Computed properties of Lu3ZnN (P4/mmm)

This crystal was modelled from La3ZnN (P4/mmm) by replacing La by Lu.

The geometry is from PBEsol (VASP, 520 eV cutoff) under symmetry constraints. Values from the machine-learned potential SevenNet-0 and r2SCAN (VASP) follow a separate relaxation.

Computing times, on virtual CPUs of a shared AMD EPYC server
Method | k-points | One run
PBEsol (VASP) | 9×9×4 | 2.7 min on 1 CPU
r2SCAN (VASP) | 9×9×4 | 1.7 min on 12 CPUs
SCAN+rVV10 (VASP) | 9×9×4 | 3 min on 16 CPUs
HSE06 (VASP) | 5×5×2 | 10 min on 16 CPUs
N12-SX (VASP) | 5×5×2 | 8.4 min on 16 CPUs
SevenNet-0 | n/a | under 1 s on 1 CPU
One run is the wall time to compute the 5-atom cell from scratch, at fixed geometry with those k-points, plus any analysis of its bands, orbitals and charges, which differs between methods.

The density of states is a broadened average over interpolated bands, and can be 20% or more from the value at the Fermi level itself.

{"space_group": "P4/mmm (No. 123)", "abc_angstrom": [3.373, 3.373, 8.153], "angles": [90, 90, 90], "sites": [["N", "1c", 0.5, 0.5, 0], ["Zn", "1b", 0, 0, 0.5], ["Lu", "1a", 0, 0, 0], ["Lu", "2h", 0.5, 0.5, 0.2857]]}

Formation energy (eV/atom): PBEsol gives −0.812, SevenNet-0 gives −0.824, r2SCAN gives −0.861
Volume per atom (Å³): PBEsol gives 18.55, SevenNet-0 gives 19.27, r2SCAN gives 19.10
Bulk modulus (GPa): PBEsol gives 94, SevenNet-0 gives 84
Density of states at E_F (states/eV per atom): PBEsol gives 0.93, r2SCAN gives 0.80
Shear modulus (GPa): PBEsol gives 54, SevenNet-0 gives 28
Debye temperature from elasticity (K): PBEsol gives 279, SevenNet-0 gives 206
Highest phonon at Γ (cm⁻¹): PBEsol gives 347, SevenNet-0 gives 351

It has no band gap in PBEsol, and the states at the Fermi level are mainly Lu d.

At 0 K, PBEsol finds no imaginary vibration at the zone centre, though SevenNet-0 finds it unstable, with imaginary vibration in a supercell of 80 atoms (down to 112i cm⁻¹).